Ba3SrH4N4 (Imm2)

Ba3SrH4N4 was derived from SrHN (Cmcm) by replacing 75% of the Sr by Ba in an ordered pattern.

How was it computed?
The geometry is from r2SCAN (our DFT code, 500 eV cutoff) under symmetry constraints. Single-point runs followed with the hybrid HSE06 (our DFT code). Values from PBEsol (our DFT code) follow a separate relaxation.

Computing times, on virtual CPUs of a shared AMD EPYC server
Method | k-points | One run
r2SCAN (our DFT code) | 5×5×5 | 63 s on 1 CPU
PBEsol (our DFT code) | 5×5×5 | 31 s on 1 CPU
TASK (VASP) | 5×5×5 | not given
HSE06 (our DFT code) | 3×3×3 | 46 s on 1 CPU
DD-RSH-CAM (our DFT code) | 3×3×3 | 67 s on 1 CPU
One run is the wall time to compute the 12-atom cell from scratch, at fixed geometry with those k-points, plus any analysis of its bands, orbitals and charges, which differs between methods. One run of DD-RSH-CAM (our DFT code) leaves out the run for its permittivity.

Where are the atoms?
data_Ba3SrH4N4
_symmetry_space_group_name_H-M 'Imm2'
_symmetry_Int_Tables_number 44
_cell_length_a 5.519
_cell_length_b 11.616
_cell_length_c 6.533
_cell_angle_alpha 90
_cell_angle_beta 90
_cell_angle_gamma 90
loop_
_atom_site_label
_atom_site_fract_x
_atom_site_fract_y
_atom_site_fract_z
H1 0 0 0.6449
H2 0.5 0 0.1576
H3 0 0.2549 0.3519
N1 0 0 0.8038
N2 0.5 0 0.3162
N3 0 0.2596 0.1934
Ba1 0 0 0.1947
Sr1 0 0.5 0.1854
Ba2 0 0.2482 0.8033

What does the calculation predict?
Property | Method and value
Band gap (eV) | r2SCAN gives 1.50, HSE06 gives 2.20, PBEsol gives 1.00
Formation energy (eV/atom) | r2SCAN gives −0.752, PBEsol gives −0.698
Volume per atom (Å³) | r2SCAN gives 17.45, PBEsol gives 16.92
Mean static permittivity | r2SCAN gives 15.9

In r2SCAN the gap is indirect; the valence edge is mainly N p; the conduction edge is mainly Ba s and N s. The hybrid DD-RSH-CAM in our DFT code disagrees on the band gap, giving 3.04 eV. TASK in the program VASP disagrees on the band gap, giving 2.89 eV.

What is known of its stability?
At 0 K, r2SCAN finds no imaginary vibration at the zone centre. Its r2SCAN energy of mixing from SrHN and BaHN in the Cmcm structure is +11 meV/atom.